Relaxed structures: Mn2HfTiO6

In Mn2HfTiO6, every Hf atom was replaced by Zr or Sn. Each began in the structure of Mn2HfTiO6, and the atoms and the lattice relaxed within its symmetry.

Mn2ZrTiO6 (R3), spin-polarized, relaxed in LDA (VASP):
{"group": "R3", "cell": {"a": 5.133, "c": 14.018}, "sites": [["Mn", "3a", 0, 0, 0.2867], ["Mn", "3a", 0, 0, 0.786], ["O", "9b", 0.0288, 0.3411, 0.0595], ["O", "9b", 0.0396, 0.6719, 0.5634], ["Ti", "3a", 0, 0, 0.9949], ["Zr", "3a", 0, 0, 0.4963]]}

Mn2SnTiO6 (R3), spin-polarized, relaxed in LDA (VASP):
{"group": "R3", "cell": {"a": 5.163, "c": 13.815}, "sites": [["Mn", "3a", 0, 0, 0.2148], ["Mn", "3a", 0, 0, 0.7187], ["O", "9b", 0.0095, 0.3654, 0.2715], ["O", "9b", 0.0118, 0.7116, 0.1033], ["Sn", "3a", 0, 0, 0.5052], ["Ti", "3a", 0, 0, 0.0043]]}
